BaCaSeTe (P21/m)

BaCaSeTe was built from BaSrSeTe (R3m) by replacing Sr by Ca, then rearranging the Se and Te atoms into a pattern of space group Pm.

r2SCAN: meta-GGA DFT (VASP), gave the structure
HSE06: hybrid DFT (VASP), at the r2SCAN geometry
PBEsol: plane-wave DFT (VASP), relaxed for itself
PET-OMAD-S: machine-learned potential, relaxed for itself

Computing times, on virtual CPUs of a shared AMD EPYC server
Method | k-points | One run
r2SCAN (VASP) | 4×6×4 | not given
r2SCAN (GPAW) | 4×6×4 | 9.9 min on 8 CPUs
PBEsol (VASP) | 4×6×4 | not given
LMBJ (VASP) | 4×6×4 | not given
GLLB-SC (GPAW) | 4×6×4 | 12 min on 2 CPUs
sX-LDA (VASP) | 2×4×2 | not given
HSE06 (VASP) | 2×4×2 | not given
PET-OMAD-S | n/a | under 1 s on 1 CPU
One run is the wall time to compute the 8-atom cell from scratch, at fixed geometry with those k-points, plus any analysis of its bands, orbitals and charges, which differs between methods.

Spin-orbit coupling is left out of the properties listed below, though the crystal holds Te.

Monoclinic, P21/m (No. 11), with a = 7.974 Å, b = 4.590 Å, c = 7.986 Å, β = 109.3°
Se 2e (0.008, 1/4, 0.276)
Te 2e (0.492, 1/4, 0.724)
Ca 2e (0.231, 3/4, 0.496)
Ba 2e (0.237, 1/4, 0.994)

Ba has 3 Se at 3.31 to 3.33 and 3 Te at 3.42 to 3.43 Å; Ca has 3 Se at 3.04 to 3.07 and 3 Te at 3.23 to 3.25 Å.

Property | r2SCAN | HSE06 | PBEsol | PET-OMAD-S
Band gap (eV) | 1.88 | 2.28 | 1.31 | n/a
Formation energy (eV/atom) | −2.140 | n/a | −1.851 | −1.837
Volume per atom (Å³) | 34.48 | n/a | 33.02 | 33.00
Bulk modulus (GPa) | n/a | n/a | n/a | 38
Harmonic-mean hole mass (m_e) | 0.45 | n/a | 0.38 | n/a

In r2SCAN the gap is direct in this ordered cell; the valence edge is mainly Te p and Se p; the conduction edge is mainly Ca d and Ba d. GLLB-SC in the program GPAW disagrees on the band gap, giving 3.13 eV.

At 0 K, PET-OMAD-S finds no imaginary vibration in a supercell of 64 atoms.